Computed properties of ThTlLiSe3 (Cmcm)

ThTlLiSe3 was derived from ThTlCuSe3 (Cmcm) by replacing Cu by Li.

How was it computed?
Structure relaxed by r2SCAN in the program VASP. Also run on that structure: the hybrid HSE06 (VASP). Relaxed separately: PBEsol (VASP) and the machine-learned potential MACE-MPA-0.

Computing times, on virtual CPUs of a shared Intel Xeon server
Method | k-points | One run
r2SCAN (VASP) | 6×6×2 | 6 min on 12 CPUs
PBEsol (VASP) | 6×6×2 | 4 min on 2 CPUs
Hartree-Fock (VASP) | 3×3×1 | 6.8 min on 6 CPUs
HSE06 (VASP) | 3×3×1 | 3.9 min on 6 CPUs
MACE-MPA-0 | n/a | under 1 s on 1 CPU
One run is the wall time to compute the 12-atom cell from scratch, at fixed geometry with those k-points, plus any analysis of its bands, orbitals and charges, which differs between methods.

Spin-orbit coupling is left out of the properties listed below, though the crystal holds Th and Tl. Optical values are for the mean permittivity over polarisations, from direct transitions, broadened by 0.1 eV or more, and lack excitons, local fields and phonons. They have a k-mesh of their own (8×8×4), which can leave them a few per cent off. For HSE06 they come from the transitions of r2SCAN, all moved by the difference between the direct gaps, which can jump by a few tenths of an eV where that gap changes its k-point or its bands. The onset of absorption is not the band gap. In tests on known crystals, it was typically 23% too low in PBEsol and 8% too low in r2SCAN, but 9% too high with the hybrid HSE06. In tests on transparent crystals, the index at 589 nm was typically 11% too high in PBEsol and 6% too high in r2SCAN, and 3 or 4% off with the hybrid HSE06. In tests on known crystals, the index and extinction at 193 nm were typically 0.1 off, and at times 0.6. A method whose gap is too narrow can find absorption in a crystal that is really transparent at that wavelength.

Where are the atoms?
Orthorhombic, Cmcm (No. 63), with a = 4.323 Å, b = 14.110 Å, c = 11.243 Å
Li 4c (0, 0.4594, 1/4)
Se 4c (0, 0.0599, 1/4), 8f (0, 0.3692, 0.0561)
Tl 4c (0, 0.7391, 1/4)
Th 4a (0, 0, 0)

Th has 6 Se at 2.91 to 2.94 Å.

What is known of its stability?
At 0 K, MACE-MPA-0 finds a vibration that is very soft or unstable.

What does the calculation predict?
Property | r2SCAN | HSE06 | PBEsol | MACE-MPA-0
Band gap (eV) | 2.55 | 2.80 | 1.85 | n/a
Formation energy (eV/atom) | −1.513 | n/a | −1.250 | −1.303
Volume per atom (Å³) | 28.58 | n/a | 27.09 | 28.98
Onset of strong absorption (10 per μm), in eV | 3.18 | 3.43 | 2.66 | n/a
Reflectance at 589 nm (%) | 23.4 | 22.1 | 30.0 | n/a
Refractive index at 589 nm | 2.87 | 2.77 | 3.42 | n/a
Extinction coefficient at 193 nm | 1.84 | 2.06 | 1.75 | n/a
Bulk modulus (GPa) | n/a | n/a | n/a | 26
Harmonic-mean electron mass (m_e) | n/a | n/a | 0.592 | n/a

In r2SCAN the gap is indirect; the valence edge is mainly Se p; the conduction edge is mainly Th d. Hartree-Fock typically makes a semiconductor's gap 5.9 eV too wide. Hartree-Fock in the program VASP disagrees on the band gap, giving 7.94 eV.